Relaxed structures: Rh2O3

Biaxial strain was applied to Rh2O3 in the (0001) plane. Positive strain is tensile. The atoms and the rest of the lattice relaxed, so that the only stress is the imposed one.

Rh2O3 (R-3c), +1% biaxial strain in the (0001) plane, relaxed in PBE:
{"group": "R-3c", "cell": {"a": 5.227, "c": 13.853}, "sites": [["O", "18e", 0, 0.299, 0.75], ["Rh", "12c", 0, 0, 0.1501]]}

Rh2O3 (R-3c), +2% biaxial strain in the (0001) plane, relaxed in PBE:
{"group": "R-3c", "cell": {"a": 5.279, "c": 13.687}, "sites": [["O", "18e", 0, 0.2984, 0.25], ["Rh", "12c", 0, 0, 0.1495]]}

Rh2O3 (R-3c), +3% biaxial strain in the (0001) plane, relaxed in PBE:
{"group": "R-3c", "cell": {"a": 5.331, "c": 13.525}, "sites": [["O", "18e", 0, 0.2977, 0.75], ["Rh", "12c", 0, 0, 0.1488]]}

Rh2O3 (R-3c), +3% biaxial strain in the (0001) plane, other dimensions held, relaxed in PBE:
{"group": "R-3c", "cell": {"a": 5.331, "c": 14.023}, "sites": [["O", "18e", 0, 0.2971, 0.75], ["Rh", "12c", 0, 0, 0.1504]]}
